Tetragonal NiPd from first principles

NiPd was built from NiCu (I41/amd; itself made from Ni by substitution) by replacing Cu by Pd.

How was it computed?
PBEsol: plane-wave DFT, gave the structure
PET-OMat-S: machine-learned potential, relaxed for itself

Computing times, on virtual CPUs of a shared Intel Xeon (Granite Rapids) server
Method | k-points | One run
PBEsol | 13×13×13 | 3.7 min on 1 CPU
PET-OMat-S | n/a | under 1 s on 1 CPU
One run is the wall time to compute the 4-atom cell from scratch, at fixed geometry with those k-points, plus any analysis of its bands, orbitals and charges, which differs between methods.

The density of states is a broadened average over interpolated bands, and can be 20% or more from the value at the Fermi level itself. The Fermi velocity is from interpolated bands, which at times puts it 10 to 20% too low. The spins were started parallel, and another order may lie lower.

Where are the atoms?
The crystal is tetragonal (I41/amd). Its primitive cell in extended XYZ format, in Å:
4
Lattice="-1.8342 1.8342 3.7549 1.8342 -1.8342 3.7549 1.8342 1.8342 -3.7549" pbc="T T T"
Ni 0 0 3.755
Ni 1.834 0 1.877
Pd 0 0 0
Pd 0 1.834 1.877

What is known of its stability?
At 0 K, PET-OMat-S finds no imaginary vibration in a supercell of 32 atoms. In PBEsol it is unstable against its elements.

What does the calculation predict?
Property | PBEsol | PET-OMat-S
Formation energy (eV/atom) | 0.049 | 0.030
Spin moment per atom (μB) | 0.52 | n/a
Volume per atom (Å³) | 12.63 | 13.19
Bulk modulus (GPa) | n/a | 176
Density of states at E_F (states/eV per atom) | 1.57 | n/a
Mean Fermi velocity (10⁵ m/s) | 2.6 | n/a

It has no band gap in PBEsol, and the states at the Fermi level are mainly Ni d and Pd d.

What has been measured?
A sample of this composition has been made, with a cell that fits Fm-3m (quoted by Loria et al., 2018).